Relaxed structures: InAlN2

Films of InAlN2 with (110) faces were cut to different thicknesses. Each has the bulk's composition, and bare surfaces. Indices refer to the conventional cell of the ordered crystal (I-42d). The in-plane lattice was held at the bulk's, and all atoms relaxed.

The (110) surface of InAlN2 (I-42d), 4.9 Å film, relaxed in LDA (GPAW):
12
Lattice="5.6285 -0.0021 0 -1.7766 5.3407 0 0 0 16.6079" pbc="T T F"
N 3.667 3.3 6.494
In -1.641 5.276 6.729
N 1.947 0.834 6.789
Al 2.053 2.62 6.87
N 1.015 3.498 8.141
Al 2.765 0.035 8.304
In 4.711 2.689 8.304
N 4.555 0.601 8.467
Al -1.69 5.236 9.738
N 1.748 0.558 9.819
In 2.03 2.561 9.879
N 3.802 3.488 10.114

The (110) surface of InAlN2 (I-42d), 6.6 Å film, relaxed in LDA (GPAW):
16
Lattice="5.6285 -0.0021 0 -1.7766 5.3407 0 0 0 18.2572" pbc="T T F"
N 3.676 3.269 6.505
N 1.924 0.817 6.799
In -1.663 5.252 6.782
Al 2.065 2.595 6.905
N 1.031 3.49 8.144
Al 2.782 0.029 8.251
In 4.72 2.663 8.253
N 4.576 0.567 8.455
N 1.762 0.568 9.802
Al 5.596 0.028 10.006
In 1.905 2.665 10.004
N 3.846 3.489 10.113
Al -0.75 2.596 11.353
N 4.738 0.816 11.458
In 1.151 5.251 11.475
N 0.861 3.27 11.753

The (110) surface of InAlN2 (I-42d), 8.2 Å film, relaxed in LDA (GPAW):
20
Lattice="5.6285 -0.0021 0 -1.7766 5.3407 0 0 0 19.9065" pbc="T T F"
N 3.693 3.271 6.497
N 1.936 0.819 6.803
In -1.648 5.253 6.773
Al 2.082 2.597 6.892
N 1.045 3.494 8.139
Al 2.789 0.035 8.266
In 4.724 2.675 8.276
N 4.583 0.575 8.448
N 1.779 0.558 9.806
Al 5.601 0.018 9.953
In 1.905 2.684 9.953
N 3.883 3.474 10.1
N 4.751 0.808 11.459
In 2.803 0.012 11.631
Al 4.698 2.681 11.64
N 0.866 3.246 11.767
Al 2.044 2.544 13.014
N 3.685 3.243 13.104
In -1.653 5.247 13.133
N 1.912 0.803 13.409

The (110) surface of InAlN2 (I-42d), 9.9 Å film, relaxed in LDA (GPAW):
24
Lattice="5.6285 -0.0021 0 -1.7766 5.3407 0 0 0 21.5558" pbc="T T F"
N 3.693 3.262 6.502
N 1.937 0.809 6.804
In -1.648 5.244 6.777
Al 2.083 2.587 6.897
N 1.046 3.483 8.139
Al 2.793 0.023 8.261
In 4.727 2.665 8.274
N 4.585 0.567 8.452
N 1.778 0.551 9.801
Al 5.599 0.013 9.965
In 1.9 2.677 9.97
N 3.875 3.471 10.097
N 4.763 0.801 11.459
In 2.789 0.007 11.586
Al 4.711 2.684 11.591
N 0.89 3.221 11.755
N 3.696 3.237 13.104
Al 1.905 2.693 13.294
In 3.839 5.336 13.281
N 1.934 0.813 13.417
Al 1.194 5.258 14.659
In -0.76 2.573 14.779
N 1.048 3.48 14.751
N 4.581 0.592 15.054
